Relaxed structures: ZnO

Biaxial strain was applied to ZnO in the (001) plane. Positive strain is tensile. The atoms and the rest of the lattice relaxed, so that the only stress is the imposed one.

ZnO (F-43m), relaxed in SCAN (VASP):
{"group": "F-43m", "cell": {"a": 4.556}, "sites": [["O", "4c", 0.25, 0.25, 0.25], ["Zn", "4a", 0, 0, 0]]}

ZnO (F-43m), -0.75% biaxial strain in the (001) plane, relaxed in PBEsol (VASP):
{"group": "I-4m2", "cell": {"a": 3.199, "c": 4.611}, "sites": [["O", "2c", 0, 0.5, 0.25], ["Zn", "2a", 0, 0, 0]]}

ZnO (F-43m), -0.75% biaxial strain in the (001) plane, relaxed in RPBE (GPAW):
{"group": "I-4m2", "cell": {"a": 3.281, "c": 4.726}, "sites": [["O", "2c", 0, 0.5, 0.25], ["Zn", "2a", 0, 0, 0]]}

ZnO (F-43m), -0.75% biaxial strain in the (001) plane, relaxed in SCAN (VASP):
{"group": "I-4m2", "cell": {"a": 3.197, "c": 4.595}, "sites": [["O", "2c", 0, 0.5, 0.25], ["Zn", "2a", 0, 0, 0]]}

ZnO (F-43m), -0.75% biaxial strain in the (001) plane, relaxed in PBE (SIESTA):
{"group": "I-4m2", "cell": {"a": 3.24, "c": 4.669}, "sites": [["O", "2c", 0, 0.5, 0.25], ["Zn", "2a", 0, 0, 0]]}

ZnO (F-43m), +0.75% biaxial strain in the (001) plane, relaxed in PBEsol (VASP):
{"group": "I-4m2", "cell": {"a": 3.248, "c": 4.505}, "sites": [["O", "2c", 0, 0.5, 0.25], ["Zn", "2a", 0, 0, 0]]}

ZnO (F-43m), +0.75% biaxial strain in the (001) plane, relaxed in RPBE (GPAW):
{"group": "I-4m2", "cell": {"a": 3.331, "c": 4.625}, "sites": [["O", "2c", 0, 0.5, 0.25], ["Zn", "2a", 0, 0, 0]]}

ZnO (F-43m), +0.75% biaxial strain in the (001) plane, relaxed in SCAN (VASP):
{"group": "I-4m2", "cell": {"a": 3.245, "c": 4.502}, "sites": [["O", "2c", 0, 0.5, 0.25], ["Zn", "2a", 0, 0, 0]]}

ZnO (F-43m), +0.75% biaxial strain in the (001) plane, relaxed in PBE (SIESTA):
{"group": "I-4m2", "cell": {"a": 3.289, "c": 4.557}, "sites": [["O", "2c", 0, 0.5, 0.25], ["Zn", "2a", 0, 0, 0]]}

ZnO (F-43m), +1.5% biaxial strain in the (001) plane, relaxed in PBEsol (VASP):
{"group": "I-4m2", "cell": {"a": 3.272, "c": 4.45}, "sites": [["O", "2c", 0, 0.5, 0.25], ["Zn", "2a", 0, 0, 0]]}

ZnO (F-43m), +1.5% biaxial strain in the (001) plane, relaxed in RPBE (GPAW):
{"group": "I-4m2", "cell": {"a": 3.356, "c": 4.574}, "sites": [["O", "2c", 0, 0.5, 0.25], ["Zn", "2a", 0, 0, 0]]}

ZnO (F-43m), +1.5% biaxial strain in the (001) plane, relaxed in SCAN (VASP):
{"group": "I-4m2", "cell": {"a": 3.27, "c": 4.444}, "sites": [["O", "2d", 0, 0.5, 0.75], ["Zn", "2a", 0, 0, 0]]}

ZnO (F-43m), +1.5% biaxial strain in the (001) plane, relaxed in PBE (SIESTA):
{"group": "I-4m2", "cell": {"a": 3.313, "c": 4.508}, "sites": [["O", "2c", 0, 0.5, 0.25], ["Zn", "2a", 0, 0, 0]]}

ZnO (F-43m), +1.5% biaxial strain in the (001) plane, other dimensions held, relaxed in PBEsol (VASP):
{"group": "I-4m2", "cell": {"a": 3.272, "c": 4.559}, "sites": [["O", "2c", 0, 0.5, 0.25], ["Zn", "2a", 0, 0, 0]]}

ZnO (F-43m), +1.5% biaxial strain in the (001) plane, other dimensions held, relaxed in RPBE (GPAW):
{"group": "I-4m2", "cell": {"a": 3.356, "c": 4.676}, "sites": [["O", "2c", 0, 0.5, 0.25], ["Zn", "2a", 0, 0, 0]]}

ZnO (F-43m), +1.5% biaxial strain in the (001) plane, other dimensions held, relaxed in SCAN (VASP):
{"group": "I-4m2", "cell": {"a": 3.27, "c": 4.556}, "sites": [["O", "2d", 0, 0.5, 0.75], ["Zn", "2a", 0, 0, 0]]}

ZnO (F-43m), +1.5% biaxial strain in the (001) plane, other dimensions held, relaxed in PBE (SIESTA):
{"group": "I-4m2", "cell": {"a": 3.313, "c": 4.616}, "sites": [["O", "2c", 0, 0.5, 0.25], ["Zn", "2a", 0, 0, 0]]}
